Relaxed structures: K3NaCu2As2

One point defect at a time was put into K3NaCu2As2: Na vacancy; As vacancy (9-fold site); As interstitial. The perfect cell has 32 atoms. Its lattice was held, and the atoms relaxed.

K3NaCu2As2 (Pm), relaxed in r2SCAN+D3(BJ)-ATM:
{"group": "Pm", "cell": {"a": 5.987, "b": 5.586, "c": 6.3, "beta": 104.52}, "sites": [["As", "1a", 0.2249, 0, 0.5477], ["As", "1b", 0.6802, 0.5, 0.0662], ["Cu", "2c", 0.4659, 0.2453, 0.8029], ["K", "1a", 0.0151, 0, 0.9997], ["K", "1a", 0.6586, 0, 0.3257], ["K", "1b", 0.927, 0.5, 0.6334], ["Na", "1b", 0.294, 0.5, 0.3235]]}

A neutral Na vacancy in K3NaCu2As2 (Pm), 32-atom cell, relaxed in r2SCAN:
31
Lattice="4.4694 5.6343 6.1326 -4.4694 5.6343 -6.1326 -7.6273 0 6.1743" pbc="T T T"
As -3.931 5.87 -2.705
Cu -2.848 4.542 -1.127
Cu -2.958 7.157 -1.085
K -5.95 5.701 0.005
As -2.318 2.817 0.322
As -2.06 8.451 0.588
Na -5.021 2.817 1.897
K -8.719 5.386 1.916
Na 1.296 2.817 2.022
K -2.613 0.032 2.115
K -2.613 5.603 2.115
Na -4.648 8.451 2.159
As 0.539 5.399 3.427
As -5.661 5.62 3.404
K -0.762 8.451 3.648
K -7.62 8.451 3.786
K -1.564 2.817 3.875
K -7.576 2.817 4.136
Cu -4.427 6.993 4.815
Cu -4.427 9.91 4.815
Cu -4.605 1.388 4.943
Cu -4.605 4.247 4.943
Cu 1.511 4.111 5.048
Cu 1.621 6.726 5.006
K -1.48 5.568 6.137
As -3.243 8.451 6.14
K -7.466 5.925 6.306
K -7.466 10.977 6.306
As -3.749 2.817 6.542
K -4.25 5.883 8.049
As -1.191 5.648 9.536

A neutral Na vacancy in K3NaCu2As2 (Pm), 32-atom cell, relaxed in PBEsol:
31
Lattice="4.4361 5.5913 6.0668 -4.4361 5.5913 -6.0668 -7.5952 0 6.126" pbc="T T T"
As -3.916 5.805 -2.68
Cu -2.823 4.496 -1.102
Cu -2.938 7.096 -1.073
K -5.919 5.637 0.004
As -2.265 2.796 0.351
As -2.033 8.387 0.588
Na -4.969 2.796 1.907
K -8.692 5.336 1.91
Na 1.283 2.796 1.984
K -2.622 0.021 2.109
K -2.622 5.57 2.109
Na -4.651 8.387 2.1
As 0.52 5.377 3.387
As -5.657 5.574 3.375
K -0.767 8.387 3.61
K -7.581 8.387 3.759
K -1.532 2.796 3.856
K -7.526 2.796 4.128
Cu -4.42 6.945 4.77
Cu -4.42 9.829 4.77
Cu -4.577 1.379 4.901
Cu -4.577 4.212 4.901
Cu 1.498 4.087 4.994
Cu 1.613 6.686 4.965
K -1.483 5.545 6.071
As -3.22 8.387 6.086
K -7.448 5.874 6.25
K -7.448 10.9 6.25
As -3.708 2.796 6.494
K -4.256 5.847 7.977
As -1.221 5.609 9.442

A neutral Na vacancy in K3NaCu2As2 (Pm), 32-atom cell, relaxed in r2SCAN+D3(BJ)-ATM:
31
Lattice="4.4265 5.5864 6.0849 -4.4265 5.5864 -6.0849 -7.5476 0 6.1215" pbc="T T T"
As -3.893 5.803 -2.691
Cu -2.805 4.487 -1.108
Cu -2.932 7.09 -1.074
K -5.883 5.661 0.008
As -2.213 2.793 0.352
As -2.044 8.38 0.599
Na -4.937 2.793 1.862
Na 1.229 2.793 1.947
K -8.63 5.356 1.898
K -2.58 0.025 2.114
K -2.58 5.562 2.114
Na -4.657 8.38 2.105
As 0.534 5.37 3.394
As -5.606 5.582 3.37
K -0.78 8.38 3.632
K -1.545 2.793 3.845
K -7.572 8.38 3.769
K -7.517 2.793 4.013
Cu -4.374 6.951 4.779
Cu -4.374 9.809 4.779
Cu -4.556 1.381 4.902
Cu -4.556 4.206 4.902
Cu 1.495 4.082 5.011
Cu 1.621 6.686 4.977
K -1.456 5.512 6.093
As -3.194 8.38 6.136
K -7.392 5.859 6.247
K -7.392 10.901 6.247
As -3.686 2.793 6.504
K -4.204 5.816 7.983
As -1.18 5.591 9.455

A neutral As vacancy (9-fold site) in K3NaCu2As2 (Pm), 32-atom cell, spin-polarized, relaxed in r2SCAN:
31
Lattice="4.4694 5.6343 6.1326 -4.4694 5.6343 -6.1326 -7.6273 0 6.1743" pbc="T T T"
As -3.877 5.574 -2.833
Cu -2.879 4.197 -1.243
Cu -2.931 6.974 -1.244
K -5.702 5.824 0.077
As -1.99 2.817 0.41
As -2.249 8.451 0.409
K -8.57 5.389 1.794
Na 0.909 8.451 1.902
K -2.539 5.645 2.049
K -2.539 11.258 2.049
Na -4.639 2.817 2.087
Na -4.845 8.451 2.187
As 0.592 5.694 3.299
As -5.493 5.604 3.472
K -1.337 2.817 3.832
K -7.696 8.451 3.847
K -7.365 2.817 4.072
K -1.622 8.451 4.174
Cu 1.539 4.295 4.889
Cu 1.59 7.071 4.889
Cu -4.416 1.408 4.984
Cu -4.416 4.227 4.984
Cu -4.852 7.276 4.996
Cu -4.852 9.627 4.996
K -7.612 5.677 6.119
K -7.612 11.226 6.119
K -1.232 5.445 6.21
As -3.5 2.817 6.581
K -4.101 5.88 7.926
Na -6.251 2.817 8.061
As -1.024 5.664 9.605

A neutral As vacancy (9-fold site) in K3NaCu2As2 (Pm), 32-atom cell, spin-polarized, relaxed in PBEsol (doubtful):
31
Lattice="4.4361 5.5913 6.0668 -4.4361 5.5913 -6.0668 -7.5952 0 6.126" pbc="T T T"
As -3.873 5.589 -2.8
Cu -2.902 4.191 -1.228
Cu -2.902 6.977 -1.216
K -5.712 5.742 0.049
As -2.073 2.796 0.424
As -2.124 8.387 0.448
K -8.562 5.406 1.826
Na 1.397 2.796 1.933
K -2.567 5.603 2.04
Na 0.954 8.387 1.959
Na -4.791 8.387 2.093
Na -4.62 2.796 2.159
As 0.564 5.593 3.267
As -5.529 5.567 3.426
K -1.352 2.796 3.786
K -7.589 8.387 3.845
K -1.557 8.387 4.048
K -7.401 2.796 4.086
Cu 1.534 6.991 4.839
Cu -4.427 1.386 4.933
Cu -4.427 4.206 4.933
Cu 1.534 4.206 4.851
Cu -4.675 7.201 4.868
Cu -4.675 9.573 4.868
K -1.276 5.44 6.116
K -7.578 5.623 6.093
K -7.578 11.151 6.093
As -3.484 2.796 6.506
K -4.126 5.776 7.893
K 1.869 5.58 8.107
As -1.093 5.615 9.493

A neutral As vacancy (9-fold site) in K3NaCu2As2 (Pm), 32-atom cell, spin-polarized, relaxed in r2SCAN+D3(BJ)-ATM:
31
Lattice="4.4265 5.5864 6.0849 -4.4265 5.5864 -6.0849 -7.5476 0 6.1215" pbc="T T T"
As -3.844 5.526 -2.819
Cu -2.846 4.158 -1.229
Cu -2.898 6.915 -1.227
K -5.662 5.735 0.062
As -1.947 2.793 0.427
As -2.206 8.38 0.428
K -8.477 5.347 1.795
Na 0.92 8.38 1.842
Na 1.342 2.793 1.856
K -2.516 5.594 2.041
K -2.516 11.165 2.041
Na -4.588 2.793 2.065
Na -4.828 8.38 2.133
As 0.583 5.647 3.266
As -5.448 5.559 3.435
K -1.324 2.793 3.819
K -7.619 8.38 3.824
K -7.309 2.793 4.011
K -1.604 8.38 4.087
Cu 1.528 4.258 4.858
Cu 1.581 7.015 4.856
Cu -4.369 1.391 4.951
Cu -4.369 4.196 4.951
Cu -4.78 7.207 4.971
Cu -4.78 9.553 4.971
K -1.236 5.437 6.147
K -7.53 5.622 6.07
K -7.53 11.138 6.07
As -3.446 2.793 6.546
K -4.05 5.825 7.88
As -1.022 5.614 9.519

A neutral As interstitial in K3NaCu2As2 (Pm), 32-atom cell, spin-polarized, relaxed in r2SCAN:
33
Lattice="4.4694 5.6343 6.1326 -4.4694 5.6343 -6.1326 -7.6273 0 6.1743" pbc="T T T"
K -6.959 5.627 -4.01
As -3.83 5.654 -2.686
Cu -2.89 7.026 -1.092
Cu -2.804 4.364 -1.029
K -5.784 5.725 0.053
As -1.965 2.777 0.437
As -2.117 8.411 0.562
Na -4.705 2.777 1.939
K -8.568 5.448 1.913
Na 1.354 2.777 2.009
K -2.489 5.56 2.122
Na -4.737 8.411 2.13
Na 1.359 8.411 2.805
As -5.501 5.517 3.401
As 0.639 5.533 3.447
K -1.296 8.411 3.721
K -1.351 2.777 3.918
K -7.57 8.411 3.891
K -7.339 2.777 4.075
Cu -4.381 6.893 4.896
Cu -4.381 9.929 4.896
Cu -4.41 1.375 4.955
Cu -4.41 4.178 4.955
Cu 1.579 4.161 5.04
Cu 1.665 6.824 5.104
K -1.315 5.462 6.185
K -7.447 5.747 6.259
As -2.998 8.411 6.255
K -7.447 11.075 6.259
As -5.473 8.411 6.403
As -3.556 2.777 6.59
K -4.099 5.739 8.046
As -1.032 5.67 9.534

A neutral As interstitial in K3NaCu2As2 (Pm), 32-atom cell, spin-polarized, relaxed in PBEsol:
33
Lattice="4.4361 5.5913 6.0668 -4.4361 5.5913 -6.0668 -7.5952 0 6.126" pbc="T T T"
K -6.931 5.583 -3.954
As -3.817 5.618 -2.651
Cu -2.858 6.982 -1.067
Cu -2.782 4.327 -1.011
K -5.761 5.668 0.058
As -1.932 2.755 0.45
As -2.031 8.347 0.575
Na -4.665 2.755 1.938
K -8.549 5.408 1.912
Na 1.346 2.755 1.972
K -2.495 5.519 2.112
Na -4.689 8.347 2.103
Na 1.339 8.347 2.746
As -5.5 5.469 3.372
As 0.619 5.484 3.416
K -1.297 8.346 3.739
K -7.538 8.347 3.829
K -1.332 2.756 3.89
K -7.306 2.755 4.041
Cu -4.382 1.376 4.898
Cu -4.382 4.135 4.898
Cu -4.357 6.826 4.859
Cu -4.357 9.868 4.859
Cu 1.578 4.12 5
Cu 1.654 6.775 5.055
K -1.324 5.434 6.125
K -7.419 5.69 6.203
As -3.02 8.347 6.244
K -7.419 11.003 6.203
As -5.506 8.347 6.293
As -3.519 2.755 6.538
K -4.113 5.694 7.979
As -1.064 5.633 9.439

A neutral As interstitial in K3NaCu2As2 (Pm), 32-atom cell, spin-polarized, relaxed in r2SCAN+D3(BJ)-ATM:
33
Lattice="4.4265 5.5864 6.0849 -4.4265 5.5864 -6.0849 -7.5476 0 6.1215" pbc="T T T"
K -6.882 5.578 -3.973
As -3.801 5.604 -2.67
Cu -2.852 6.968 -1.083
Cu -2.768 4.318 -1.018
K -5.724 5.683 0.051
As -1.908 2.753 0.451
As -2.069 8.339 0.57
Na -4.651 2.753 1.905
K -8.482 5.407 1.906
Na 1.32 2.753 1.962
K -2.456 5.515 2.112
Na -4.711 8.339 2.087
Na 1.3 8.339 2.772
As -5.449 5.475 3.361
As 0.625 5.489 3.415
K -1.307 8.339 3.706
K -1.342 2.753 3.887
K -7.499 8.339 3.859
K -7.287 2.753 3.99
Cu -4.363 1.366 4.914
Cu -4.363 4.14 4.914
Cu -4.32 6.836 4.858
Cu -4.32 9.843 4.858
Cu 1.574 4.124 5.002
Cu 1.658 6.774 5.067
K -1.298 5.409 6.136
K -7.364 5.679 6.198
As -2.951 8.339 6.249
K -7.364 11 6.198
As -5.422 8.339 6.355
As -3.503 2.753 6.553
K -4.056 5.685 7.99
As -1.023 5.617 9.446
